Relaxed structures: MgPb3S4

One point defect at a time was put into MgPb3S4: Pb vacancy (site 3 of 3); Mg interstitial. The perfect cell has 48 atoms. Its lattice was held, and the atoms relaxed.

A neutral Pb vacancy (site 3 of 3) in MgPb3S4 (C2/m), 48-atom cell, relaxed in PBEsol:
47
Lattice="-6.0388 -3.4865 -0.0036 0.0052 -6.982 -0.0018 2.025 1.1691 26.8461" pbc="T T T"
S 0.001 0 0.092
Mg -1.986 -5.829 1.493
Mg -4.043 -2.334 1.493
Mg 0.003 -2.301 1.495
S -3.89 -4.725 2.772
S 0.007 -4.502 2.774
S -2.138 -1.234 2.774
Pb -4.017 -6.977 4.501
Pb -2.006 -3.486 4.503
S -2.068 -5.779 6.404
S 0.005 -2.397 6.406
S -3.962 -2.287 6.407
Pb 0.008 -4.672 7.983
Pb -4.037 -4.64 7.981
Pb -1.99 -1.149 7.985
S -4.021 -6.977 9.878
S -2.009 -3.489 9.88
S 0.007 0.004 9.992
Pb -2.014 -5.81 11.58
Pb -4.013 -2.317 11.58
Pb 0.006 -2.335 11.582
S 0.009 -4.664 13.442
S -4.029 -4.643 13.44
S -1.997 -1.153 13.445
Pb 0.006 0.003 15.147
Pb -4.018 -6.976 15.154
Pb -2.007 -3.487 15.155
S -2.001 -5.814 16.972
S -4.019 -2.321 16.966
S 0.009 -2.322 16.974
Pb 0.01 -4.651 18.715
Pb -4.018 -4.648 18.713
Pb -2.008 -1.159 18.713
S -4.012 -6.964 20.503
S -1.993 -3.489 20.505
S 0.001 0 20.507
Pb -2 -5.812 22.275
Pb -4.016 -2.319 22.275
Pb 0.011 -2.322 22.277
S 0.038 -4.662 24.089
S -4.013 -4.618 24.087
S -2.027 -1.17 24.089
Mg -4.01 -6.943 25.471
Mg -1.974 -3.497 25.473
Mg -0.011 -0.006 25.476
S -1.997 -5.81 26.809
S 0.014 -2.32 26.811

A neutral Pb vacancy (site 3 of 3) in MgPb3S4 (C2/m), 48-atom cell, relaxed in r2SCAN:
47
Lattice="-6.1012 -3.5225 -0.0012 0.0015 -7.0476 -0.0006 2.0377 1.1765 27.1671" pbc="T T T"
S 0.001 0.001 0.111
Mg -2.008 -5.885 1.482
Mg -4.086 -2.359 1.481
Mg 0.002 -2.321 1.482
S -3.914 -4.781 2.789
S 0.005 -4.524 2.789
S -2.177 -1.257 2.789
Pb -4.061 -7.044 4.508
Pb -2.028 -3.52 4.509
S -2.09 -5.837 6.496
S 0.003 -2.417 6.496
S -4.008 -2.314 6.498
Pb -4.078 -4.688 8.052
Pb 0.004 -4.713 8.052
Pb -2.016 -1.164 8.054
S -4.067 -7.046 10.036
S -2.033 -3.524 10.036
S 0.003 0.002 10.144
Pb -2.04 -5.867 11.712
Pb 0.001 -2.358 11.713
Pb -4.058 -2.343 11.713
S -4.077 -4.689 13.639
S 0.003 -4.711 13.639
S -2.023 -1.168 13.642
Pb -4.067 -7.048 15.336
Pb -2.034 -3.523 15.337
Pb 0.001 0.001 15.324
S -2.031 -5.873 17.208
S -4.066 -2.347 17.195
S 0.001 -2.348 17.209
Pb -4.067 -4.697 18.938
Pb 0.001 -4.699 18.938
Pb -2.035 -1.175 18.937
S -4.064 -7.032 20.769
S -2.019 -3.528 20.769
S -0.009 -0.005 20.773
Pb -2.031 -5.872 22.532
Pb 0.002 -2.348 22.533
Pb -4.065 -2.347 22.554
S -4.064 -4.662 24.391
S 0.033 -4.714 24.392
S -2.061 -1.19 24.392
Mg -4.062 -7.006 25.761
Mg -1.995 -3.54 25.762
Mg -0.028 -0.016 25.763
S -2.028 -5.87 27.123
S 0.005 -2.346 27.124

A neutral Mg interstitial in MgPb3S4 (C2/m), 48-atom cell, relaxed in PBEsol:
49
Lattice="-6.0388 -3.4865 -0.0036 0.0052 -6.982 -0.0018 2.025 1.1691 26.8461" pbc="T T T"
S -4.021 -6.929 0.129
S 0.008 -6.935 0.131
S -2.008 -3.44 0.112
Mg -4.021 -9.259 1.529
Mg -2.01 -5.77 1.531
Mg 0.002 -2.28 1.532
S -2.01 -8.099 2.81
S -4.02 -4.602 2.81
S 0 -4.608 2.812
Pb -4.021 -6.931 4.61
Pb 0.006 -6.934 4.612
Pb -2.01 -3.441 4.613
S -4.021 -9.257 6.314
S -2.008 -5.77 6.316
S 0.004 -2.278 6.336
Pb -2.009 -8.093 8.07
Pb -4.018 -4.601 8.07
Pb 0.006 -4.61 8.072
S -4.034 -6.921 9.794
S 0.009 -6.95 9.795
S -1.994 -3.432 9.794
Pb -4.016 -9.256 11.527
Pb -2.005 -5.767 11.529
Pb 0.005 -2.278 11.548
S -2.049 -8.065 13.286
S 0.01 -4.659 13.288
S -3.973 -4.574 13.285
Pb -4.123 -6.866 15.008
Pb -1.898 -3.377 15.01
Pb 0.007 -0.072 15.012
S -4.012 -9.254 16.69
S -2.001 -5.764 16.692
S 0.007 -2.277 17.184
Pb -2.416 -7.847 18.538
Pb 0.016 -5.086 18.54
Pb -3.597 -4.357 18.542
Mg 0.009 -2.275 19.67
S -4.087 -6.881 20.681
S -1.929 -3.395 20.683
S 0.012 -0.034 20.685
Pb -4.01 -9.251 22.372
Pb -1.997 -5.764 22.374
Pb 0.016 -2.272 22.755
S -2.021 -8.074 24.281
S -3.985 -4.581 24.28
S 0.016 -4.63 24.283
Mg -4.002 -6.927 25.622
Mg 0.019 -6.919 25.624
Mg -2.003 -3.437 25.625

A neutral Mg interstitial in MgPb3S4 (C2/m), 48-atom cell, relaxed in r2SCAN:
49
Lattice="-6.1012 -3.5225 -0.0012 0.0015 -7.0476 -0.0006 2.0377 1.1765 27.1671" pbc="T T T"
S -4.07 -6.999 0.138
S 0 -7.002 0.138
S -2.033 -3.476 0.126
Mg -4.064 -9.351 1.558
Mg -2.034 -5.821 1.558
Mg -0.004 -2.304 1.558
S -2.035 -8.173 2.839
S 0 -4.653 2.839
S -4.063 -4.647 2.839
Pb -4.064 -6.998 4.66
Pb 0.003 -6.998 4.661
Pb -2.032 -3.475 4.662
S -4.064 -9.346 6.37
S -2.03 -5.824 6.371
S 0.003 -2.3 6.396
Pb -2.031 -8.17 8.147
Pb 0.005 -4.651 8.147
Pb -4.06 -4.646 8.147
S -4.078 -6.986 9.877
S 0.006 -7.016 9.878
S -2.013 -3.463 9.876
Pb -4.06 -9.345 11.623
Pb -2.027 -5.821 11.624
Pb 0.006 -2.298 11.661
S -2.095 -8.13 13.397
S 0.008 -4.727 13.398
S -3.993 -4.607 13.398
Pb -4.28 -6.87 15.119
Pb -1.805 -3.343 15.124
Pb 0.005 -0.201 15.12
S -4.059 -9.345 16.927
S -2.026 -5.82 16.927
S 0 -2.302 17.705
Pb -2.388 -7.96 18.703
Pb 0.008 -5.065 18.704
Pb -3.707 -4.442 18.706
Mg -0.004 -2.304 20.164
S -4.112 -6.975 20.944
S -1.995 -3.453 20.944
S -0.002 -0.004 20.945
Pb -4.068 -9.348 22.615
Pb -2.034 -5.826 22.615
Pb 0.001 -2.301 23.153
S -2.046 -8.166 24.598
S 0.001 -4.666 24.599
S -4.053 -4.641 24.596
Mg -4.05 -7.006 25.956
Mg 0.003 -6.982 25.956
Mg -2.047 -3.483 25.956
